Relaxed structures: Mo2SSe2Te

One point defect at a time was put into Mo2SSe2Te: Mo vacancy (next to 3 S and 3 Se); Te vacancy. The perfect cell has 24 atoms. Its lattice was held, and the atoms relaxed.

Mo2SSe2Te (Pmn21), relaxed in r2SCAN+rVV10:
{"group": "Pmn2_1", "cell": {"a": 3.325, "b": 13.338, "c": 5.741}, "sites": [["Mo", "2a", 0, 0.0001, 0.3503], ["Mo", "2a", 0, 0.4996, 0.6495], ["S", "2a", 0, 0.889, 0.6827], ["Se", "2a", 0, 0.1261, 0.6852], ["Se", "2a", 0, 0.6222, 0.3172], ["Te", "2a", 0, 0.3573, 0.3151]]}

Mo2SSe2Te (Pmn21), relaxed in rVV10:
{"group": "Pmn2_1", "cell": {"a": 3.376, "b": 13.357, "c": 5.825}, "sites": [["Mo", "2a", 0, 0.0002, 0.3513], ["Mo", "2a", 0, 0.4996, 0.6486], ["S", "2a", 0, 0.888, 0.6836], ["Se", "2a", 0, 0.1284, 0.6863], ["Se", "2a", 0, 0.6242, 0.3163], ["Te", "2a", 0, 0.355, 0.3139]]}

Mo2SSe2Te (Pmn21), relaxed in r2SCAN+rVV10+SOC:
{"group": "Pmn2_1", "cell": {"a": 3.325, "b": 13.338, "c": 5.741}, "sites": [["Mo", "2a", 0, 0.0001, 0.35], ["Mo", "2a", 0, 0.4996, 0.6498], ["S", "2a", 0, 0.889, 0.6824], ["Se", "2a", 0, 0.1261, 0.6849], ["Se", "2a", 0, 0.6222, 0.3174], ["Te", "2a", 0, 0.3572, 0.3154]]}

A neutral Mo vacancy (next to 3 S and 3 Se) in Mo2SSe2Te (Pmn21), 24-atom cell, relaxed in r2SCAN+rVV10:
23
Lattice="-3.3248 0 -5.741 3.3248 0 -5.741 0 -13.3377 0" pbc="T T T"
Se 0 -11.396 -10.11
S 0 -1.166 -9.452
Mo 0 -6.705 -9.364
Se 0 -5.071 -7.455
Te 0 -8.619 -7.449
S -1.615 -12.01 -7.025
S 1.615 -12.01 -7.025
Se -2.088 -1.798 -6.718
Se 2.088 -1.798 -6.718
Mo -1.66 -6.7 -6.498
Mo 1.66 -6.7 -6.498
Mo -1.784 -13.283 -4.96
Mo 1.784 -13.283 -4.96
Se -1.661 -8.32 -4.588
Se 1.661 -8.32 -4.588
Te -1.666 -4.789 -4.578
Te 1.666 -4.789 -4.578
Se 0 -11.617 -4.14
S 0 -1.374 -4.111
Mo 0 -6.704 -3.631
Mo 0 -13.227 -2.144
Te 0 -8.621 -1.714
Se 0 -5.093 -1.723

A neutral Mo vacancy (next to 3 S and 3 Se) in Mo2SSe2Te (Pmn21), 24-atom cell, relaxed in rVV10:
23
Lattice="-3.3761 0 -5.8253 3.3761 0 -5.8253 0 -13.357 0" pbc="T T T"
Se 0 -11.389 -10.265
S 0 -1.194 -9.601
Mo 0 -6.71 -9.496
Te 0 -8.662 -7.554
Se 0 -5.044 -7.558
S -1.64 -12.017 -7.129
S 1.64 -12.017 -7.129
Se -2.087 -1.82 -6.83
Se 2.087 -1.82 -6.83
Mo -1.684 -6.706 -6.589
Mo 1.684 -6.706 -6.589
Mo -1.808 -13.315 -5.039
Mo 1.808 -13.315 -5.039
Se -1.687 -8.354 -4.65
Se 1.687 -8.354 -4.65
Te -1.692 -4.757 -4.64
Te 1.692 -4.757 -4.64
Se 0 -11.613 -4.205
S 0 -1.398 -4.165
Mo 0 -6.71 -3.681
Mo 0 -13.248 -2.178
Te 0 -8.662 -1.735
Se 0 -5.073 -1.745

A neutral Mo vacancy (next to 3 S and 3 Se) in Mo2SSe2Te (Pmn21), 24-atom cell, relaxed in r2SCAN+rVV10+SOC:
23
Lattice="-3.3251 0 -5.7409 3.3251 0 -5.7409 0 -13.3384 0" pbc="T T T"
Se 0 -11.396 -10.11
S 0 -1.165 -9.452
Mo 0 -6.705 -9.364
Se 0 -5.071 -7.455
Te 0 -8.62 -7.45
S -1.614 -12.011 -7.025
S 1.614 -12.011 -7.025
Se -2.086 -1.798 -6.718
Se 2.086 -1.798 -6.718
Mo -1.66 -6.701 -6.499
Mo 1.66 -6.701 -6.499
Mo -1.783 -13.284 -4.961
Mo 1.783 -13.284 -4.961
Se -1.661 -8.321 -4.588
Se 1.661 -8.321 -4.588
Te -1.667 -4.788 -4.578
Te 1.667 -4.788 -4.578
Se 0 -11.618 -4.138
S 0 -1.374 -4.108
Mo 0 -6.704 -3.631
Mo 0 -13.228 -2.143
Te 0 -8.623 -1.714
Se 0 -5.092 -1.723

A neutral Te vacancy in Mo2SSe2Te (Pmn21), 24-atom cell, relaxed in r2SCAN+rVV10:
23
Lattice="-3.3248 0 -5.741 3.3248 0 -5.741 0 -13.3377 0" pbc="T T T"
Se 0 -11.626 -9.645
S 0 -1.455 -9.642
Mo 0 -6.689 -9.406
Mo 0 -13.314 -7.732
Se 0 -5.001 -7.582
S -1.658 -11.828 -6.771
S 1.658 -11.828 -6.771
Se -1.665 -1.654 -6.783
Se 1.665 -1.654 -6.783
Mo -1.585 -6.686 -6.665
Mo 1.585 -6.686 -6.665
Mo -1.663 -13.31 -4.862
Mo 1.663 -13.31 -4.862
Se -1.662 -8.321 -4.712
Se 1.662 -8.321 -4.712
Te -1.687 -4.827 -4.722
Te 1.687 -4.827 -4.722
Se 0 -11.627 -3.914
S 0 -1.452 -3.9
Mo 0 -6.711 -3.755
Mo 0 -13.305 -1.99
Te 0 -8.592 -1.835
Se 0 -5.102 -1.81

A neutral Te vacancy in Mo2SSe2Te (Pmn21), 24-atom cell, relaxed in rVV10:
23
Lattice="-3.3761 0 -5.8253 3.3761 0 -5.8253 0 -13.357 0" pbc="T T T"
Se 0 -11.611 -9.799
S 0 -1.469 -9.797
Mo 0 -6.703 -9.528
Mo 0 -13.331 -7.858
Se 0 -4.981 -7.68
S -1.683 -11.829 -6.884
S 1.683 -11.829 -6.884
Se -1.691 -1.685 -6.896
Se 1.691 -1.685 -6.896
Mo -1.605 -6.701 -6.751
Mo 1.605 -6.701 -6.751
Mo -1.69 -13.327 -4.946
Mo 1.69 -13.327 -4.946
Se -1.689 -8.365 -4.767
Se 1.689 -8.365 -4.767
Te -1.709 -4.808 -4.775
Te 1.709 -4.808 -4.775
Se 0 -11.612 -3.985
S 0 -1.465 -3.971
Mo 0 -6.728 -3.796
Mo 0 -13.322 -2.033
Te 0 -8.64 -1.844
Se 0 -5.09 -1.824

A neutral Te vacancy in Mo2SSe2Te (Pmn21), 24-atom cell, relaxed in r2SCAN+rVV10+SOC:
23
Lattice="-3.3251 0 -5.7409 3.3251 0 -5.7409 0 -13.3384 0" pbc="T T T"
Se 0 -11.627 -9.643
S 0 -1.456 -9.64
Mo 0 -6.688 -9.408
Mo 0 -13.315 -7.729
Se 0 -5 -7.584
S -1.658 -11.829 -6.769
S 1.658 -11.829 -6.769
Se -1.665 -1.655 -6.781
Se 1.665 -1.655 -6.781
Mo -1.585 -6.686 -6.667
Mo 1.585 -6.686 -6.667
Mo -1.664 -13.311 -4.859
Mo 1.664 -13.311 -4.859
Se -1.663 -8.321 -4.714
Se 1.663 -8.321 -4.714
Te -1.687 -4.826 -4.724
Te 1.687 -4.826 -4.724
Se 0 -11.628 -3.912
S 0 -1.452 -3.898
Mo 0 -6.711 -3.758
Mo 0 -13.306 -1.988
Te 0 -8.593 -1.837
Se 0 -5.102 -1.812
